Relaxed structures: Pu3Si2

In Pu3Si2, every Pu atom was replaced by Nb, La, Gd or Hf. Each began in the structure of Pu3Si2, and the atoms and the lattice relaxed within its symmetry.

Pu3Si2 (P4/mbm), spin-polarized, relaxed in N12 (VASP):
{"group": "P4/mbm", "cell": {"a": 7.321, "c": 4.078}, "sites": [["Pu", "2a", 0, 0, 0], ["Pu", "4h", 0.1779, 0.3221, 0.5], ["Si", "4g", 0.1147, 0.6147, 0]]}

Pu3Si2 (P4/mbm), spin-polarized, relaxed in r2SCAN (VASP):
{"group": "P4/mbm", "cell": {"a": 7.536, "c": 4.122}, "sites": [["Pu", "2a", 0, 0, 0], ["Pu", "4h", 0.1771, 0.3229, 0.5], ["Si", "4g", 0.1139, 0.6139, 0]]}

Nb3Si2 (P4/mbm), relaxed in N12 (VASP):
{"group": "P4/mbm", "cell": {"a": 6.707, "c": 3.507}, "sites": [["Nb", "2a", 0, 0, 0], ["Nb", "4h", 0.1726, 0.3274, 0.5], ["Si", "4g", 0.1276, 0.6276, 0]]}

La3Si2 (P4/mbm), relaxed in PBEsol (our DFT code):
{"group": "P4/mbm", "cell": {"a": 7.829, "c": 4.366}, "sites": [["La", "2a", 0, 0, 0], ["La", "4h", 0.1763, 0.3237, 0.5], ["Si", "4g", 0.1096, 0.6096, 0]]}

La3Si2 (P4/mbm), relaxed in N12 (VASP):
{"group": "P4/mbm", "cell": {"a": 7.763, "c": 4.344}, "sites": [["La", "2a", 0, 0, 0], ["La", "4h", 0.1753, 0.3247, 0.5], ["Si", "4g", 0.11, 0.61, 0]]}

La3Si2 (P4/mbm), relaxed in HSE06 (our DFT code):
{"group": "P4/mbm", "cell": {"a": 7.932, "c": 4.477}, "sites": [["La", "2a", 0, 0, 0], ["La", "4h", 0.1761, 0.3239, 0.5], ["Si", "4g", 0.1085, 0.6085, 0]]}

Gd3Si2 (P4/mbm), spin-polarized, relaxed in r2SCAN (VASP):
{"group": "P4/mbm", "cell": {"a": 7.647, "c": 4.166}, "sites": [["Gd", "2a", 0, 0, 0], ["Gd", "4h", 0.1733, 0.3267, 0.5], ["Si", "4g", 0.1147, 0.6147, 0]]}

Gd3Si2 (P4/mbm), spin-polarized, relaxed in HSE06 (our DFT code):
{"group": "P4/mbm", "cell": {"a": 7.659, "c": 4.175}, "sites": [["Gd", "2a", 0, 0, 0], ["Gd", "4h", 0.1732, 0.3268, 0.5], ["Si", "4g", 0.115, 0.615, 0]]}

Hf3Si2 (P4/mbm), relaxed in N12 (VASP):
{"group": "P4/mbm", "cell": {"a": 6.952, "c": 3.624}, "sites": [["Hf", "2a", 0, 0, 0], ["Hf", "4h", 0.1743, 0.3257, 0.5], ["Si", "4g", 0.124, 0.624, 0]]}

La3Si2 (P4/mbm), held on the lattice of Pu3Si2, relaxed in PBEsol (our DFT code) (doubtful):
{"group": "P4/mbm", "cell": {"a": 7.319, "c": 4.025}, "sites": [["La", "2a", 0, 0, 0], ["La", "4h", 0.1788, 0.3212, 0.5], ["Si", "4g", 0.1112, 0.6112, 0]]}

La3Si2 (P4/mbm), held on the lattice of Pu3Si2, relaxed in N12 (VASP):
{"group": "P4/mbm", "cell": {"a": 7.321, "c": 4.078}, "sites": [["La", "2a", 0, 0, 0], ["La", "4h", 0.1775, 0.3225, 0.5], ["Si", "4g", 0.1112, 0.6112, 0]]}

La3Si2 (P4/mbm), held on the lattice of Pu3Si2, relaxed in HSE06 (our DFT code):
{"group": "P4/mbm", "cell": {"a": 7.697, "c": 4.136}, "sites": [["La", "2a", 0, 0, 0], ["La", "4h", 0.1779, 0.3221, 0.5], ["Si", "4g", 0.1091, 0.6091, 0]]}
